CdGeCS (Pmm2)

This crystal was built from ZnGeCS (Pmm2; itself made from ZnSnP2 by substitution) by replacing Zn by Cd.

We optimised the atoms and lattice with plane-wave PBEsol in GPAW, keeping the symmetry. For comparison we relaxed it with the machine-learned potential PET-MAD-S 1.6, r2SCAN (GPAW) and rev-vdW-DF2 (VASP).

Computing times, on virtual CPUs of a shared server
Method | k-points | One run
PBEsol (GPAW) | 9×8×6 | 61 s on 2 CPUs
rev-vdW-DF2 (VASP) | 9×8×6 | not given
r2SCAN (GPAW) | 9×8×6 | 2.3 min on 2 CPUs
PET-MAD-S 1.6 | n/a | under 1 s on 1 CPU
One run is the wall time to compute the 4-atom cell from scratch, at fixed geometry with those k-points, plus any analysis of its bands, orbitals and charges, which differs between methods.

The formation energy's elemental references include diamond-cubic C and the S8 molecule.

Property | PBEsol | PET-MAD-S 1.6 | r2SCAN | rev-vdW-DF2
Band gap (eV) | 0.00 | n/a | 0.16 | 0.00
Formation energy (eV/atom) | 0.284 | 0.220 | n/a | 0.257
Volume per atom (Å³) | 17.59 | 17.91 | 17.83 | 18.06
Bulk modulus (GPa) | 99 | 92 | n/a | n/a
Shear modulus (GPa) | 41 | 39 | n/a | n/a
Debye temperature from elasticity (K) | 354 | 343 | n/a | n/a
Highest TO phonon at Γ (cm⁻¹) | 721 | 709 | 725 | n/a

It has no band gap in PBEsol.

At 0 K, PBEsol finds no imaginary vibration at the zone centre. In PBEsol it is unstable against its elements.

The crystal is orthorhombic (Pmm2). Its primitive cell in POSCAR format:
CdGeCS
1.0
3.3602 0 0
0 3.7646 0
0 0 5.5627
C S Cd Ge
1 1 1 1
Direct
0 0.5 0.2745
0.5 0 0.7114
0 0 0.0662
0.5 0.5 0.4479

Cd has 2 C at 2.21 and 2 S at 2.59 Å; Ge has 2 C at 1.94 and 2 S at 2.39 Å.